Relaxed structures: KLiTe

In strained KLiTe, one Te atom in 8 was replaced by As or I. All runs used one cell of 24 atoms, in which the atoms and the lattice normal to the strained plane relaxed.

As substituting for Te in KLiTe (P4/nmm), under -1% of biaxial strain in the (001) plane, 1 in 8, spin-polarized, relaxed in PBE (GPAW):
{"group": "I4mm", "cell": {"a": 9.59, "c": 15.555}, "sites": [["As", "2a", 0, 0, 0.156], ["K", "2a", 0, 0, 0.4195], ["K", "2a", 0, 0, 0.9238], ["K", "4b", 0, 0.5, 0.4168], ["K", "8c", 0.2462, 0.2462, 0.0826], ["Li", "8d", 0, 0.2416, 0.2485], ["Li", "8d", 0, 0.2488, 0.7492], ["Te", "2a", 0, 0, 0.649], ["Te", "4b", 0, 0.5, 0.1502], ["Te", "8c", 0.2499, 0.2499, 0.8491]]}

I substituting for Te in KLiTe (P4/nmm), under -1% of biaxial strain in the (001) plane, 1 in 8, relaxed in PBE (GPAW):
{"group": "I4mm", "cell": {"a": 9.59, "c": 16.386}, "sites": [["I", "2a", 0, 0, 0.1556], ["K", "2a", 0, 0, 0.4176], ["K", "2a", 0, 0, 0.9096], ["K", "4b", 0, 0.5, 0.4222], ["K", "8c", 0.2464, 0.2464, 0.5799], ["Li", "8d", 0, 0.2495, 0.7484], ["Li", "8d", 0, 0.2659, 0.2558], ["Te", "2a", 0, 0, 0.6514], ["Te", "4b", 0, 0.5, 0.1508], ["Te", "8c", 0.2488, 0.2488, 0.3458]]}
